Relaxed structures: Cs2Pb2Cl3I3

In Cs2Pb2Cl3I3, every Pb atom was replaced by Sn or Ba. Each began in the structure of Cs2Pb2Cl3I3, and the atoms and the lattice relaxed within its symmetry.

Cs2Pb2Cl3I3 (Pmmm), unstable to distortion according to a learned potential, relaxed in PBE (VASP):
{"group": "Pmmm", "cell": {"a": 5.699, "b": 6.174, "c": 12.878}, "sites": [["Cl", "1b", 0.5, 0, 0], ["Cl", "1d", 0.5, 0, 0.5], ["Cl", "1g", 0, 0.5, 0.5], ["Cs", "2t", 0.5, 0.5, 0.2716], ["I", "1e", 0, 0.5, 0], ["I", "2q", 0, 0, 0.2526], ["Pb", "1a", 0, 0, 0], ["Pb", "1c", 0, 0, 0.5]]}

Cs2Ba2Cl3I3 (Pmmm), unstable to distortion according to a learned potential, relaxed in PBE (VASP):
{"group": "Pmmm", "cell": {"a": 5.979, "b": 6.506, "c": 13.739}, "sites": [["Ba", "1a", 0, 0, 0], ["Ba", "1c", 0, 0, 0.5], ["Cl", "1b", 0.5, 0, 0], ["Cl", "1d", 0.5, 0, 0.5], ["Cl", "1g", 0, 0.5, 0.5], ["Cs", "2t", 0.5, 0.5, 0.264], ["I", "1e", 0, 0.5, 0], ["I", "2q", 0, 0, 0.2518]]}

Cs2Ba2Cl3I3 (Pmmm), held on the lattice of Cs2Pb2Cl3I3, relaxed in PBE (VASP):
{"group": "Pmmm", "cell": {"a": 5.699, "b": 6.174, "c": 12.878}, "sites": [["Ba", "1a", 0, 0, 0], ["Ba", "1c", 0, 0, 0.5], ["Cl", "1b", 0.5, 0, 0], ["Cl", "1d", 0.5, 0, 0.5], ["Cl", "1g", 0, 0.5, 0.5], ["Cs", "2t", 0.5, 0.5, 0.263], ["I", "1e", 0, 0.5, 0], ["I", "2q", 0, 0, 0.2507]]}
